Relaxed structures: PdIr

Films of PdIr with (10-11) faces were cut to different thicknesses. Each has the bulk's composition, and bare surfaces. Indices refer to the conventional cell of the ordered crystal (R-3m). On the cubic axes of the simpler crystal in which Pd and Ir aren't told apart, (10-11) is of the type {533}. The in-plane lattice was held at the bulk's, and all atoms relaxed.

PdIr (R-3m), relaxed in PBEsol (VASP):
{"group": "R-3m", "cell": {"a": 2.725, "c": 26.621}, "sites": [["Ir", "6c", 0, 0, 0.1265], ["Pd", "6c", 0, 0, 0.376]]}

The (10-11) surface of PdIr (R-3m), 4.7 Å film, relaxed in PBEsol (VASP):
8
Lattice="9.0122 0 0 -0.412 2.6937 0 0 0 17.1184" pbc="T T F"
Pd 8.441 1.291 6.656
Ir 6.073 2.307 7.185
Ir 4.159 0.636 7.719
Pd 1.651 1.631 8.043
Pd 8.173 2.628 9.075
Ir 6.076 0.929 9.399
Ir 3.75 1.952 9.934
Pd 1.794 0.274 10.462

The (10-11) surface of PdIr (R-3m), 7.1 Å film, relaxed in PBEsol (VASP):
12
Lattice="9.0122 0 0 -0.412 2.6937 0 0 0 19.4692" pbc="T T F"
Pd 8.452 1.293 6.557
Ir 6.082 2.309 7.248
Ir 4.171 0.638 7.734
Pd 1.68 1.635 8.082
Pd 8.205 2.633 8.916
Ir 6.159 0.942 9.509
Ir 3.665 1.939 9.96
Pd 1.618 0.247 10.553
Pd 8.143 1.245 11.387
Ir 5.652 2.243 11.735
Ir 3.742 0.572 12.221
Pd 1.371 1.588 12.912

The (10-11) surface of PdIr (R-3m), 9.4 Å film, relaxed in PBEsol (VASP):
16
Lattice="9.0122 0 0 -0.412 2.6937 0 0 0 21.8199" pbc="T T F"
Pd 8.448 1.292 6.532
Ir 6.094 2.31 7.237
Ir 4.179 0.639 7.742
Pd 1.698 1.638 8.053
Pd 8.225 2.636 8.885
Ir 6.132 0.938 9.506
Ir 3.707 1.945 10.026
Pd 1.668 0.255 10.544
Pd 8.155 1.247 11.276
Ir 5.704 2.251 11.794
Ir 3.691 0.565 12.314
Pd 1.186 1.56 12.935
Pd 7.713 2.558 13.766
Ir 5.645 0.863 14.078
Ir 3.317 1.886 14.583
Pd 1.376 0.21 15.288
